Relaxed structures: Zr2TaC3

In Zr2TaC3, every Ta atom was replaced by Ti or Hf. Each began in the structure of Zr2TaC3, and the atoms and the lattice relaxed within its symmetry.

Zr2TaC3 (I4/mmm), relaxed in PBEsol (VASP):
{"group": "I4/mmm", "cell": {"a": 3.247, "c": 13.746}, "sites": [["C", "2b", 0, 0, 0.5], ["C", "4e", 0, 0, 0.1619], ["Ta", "2a", 0, 0, 0], ["Zr", "4e", 0, 0, 0.3344]]}

Zr2TaC3 (I4/mmm), relaxed in LDA (GPAW):
{"group": "I4/mmm", "cell": {"a": 3.221, "c": 13.639}, "sites": [["C", "2b", 0, 0, 0.5], ["C", "4e", 0, 0, 0.162], ["Ta", "2a", 0, 0, 0], ["Zr", "4e", 0, 0, 0.3344]]}

Zr2TiC3 (I4/mmm), relaxed in PBEsol (VASP):
{"group": "I4/mmm", "cell": {"a": 3.235, "c": 13.639}, "sites": [["C", "2b", 0, 0, 0.5], ["C", "4e", 0, 0, 0.1613], ["Ti", "2a", 0, 0, 0], ["Zr", "4e", 0, 0, 0.3363]]}

Zr2TiC3 (I4/mmm), relaxed in LDA (GPAW):
{"group": "I4/mmm", "cell": {"a": 3.208, "c": 13.528}, "sites": [["C", "2b", 0, 0, 0.5], ["C", "4e", 0, 0, 0.1615], ["Ti", "2a", 0, 0, 0], ["Zr", "4e", 0, 0, 0.3363]]}

Zr2HfC3 (I4/mmm), held on the lattice of Zr2TaC3, relaxed in PBEsol (VASP):
{"group": "I4/mmm", "cell": {"a": 3.247, "c": 13.746}, "sites": [["C", "2b", 0, 0, 0.5], ["C", "4e", 0, 0, 0.1657], ["Hf", "2a", 0, 0, 0], ["Zr", "4e", 0, 0, 0.3337]]}

Zr2HfC3 (I4/mmm), held on the lattice of Zr2TaC3, relaxed in LDA (GPAW):
{"group": "I4/mmm", "cell": {"a": 3.221, "c": 13.639}, "sites": [["C", "2b", 0, 0, 0.5], ["C", "4e", 0, 0, 0.166], ["Hf", "2a", 0, 0, 0], ["Zr", "4e", 0, 0, 0.3337]]}
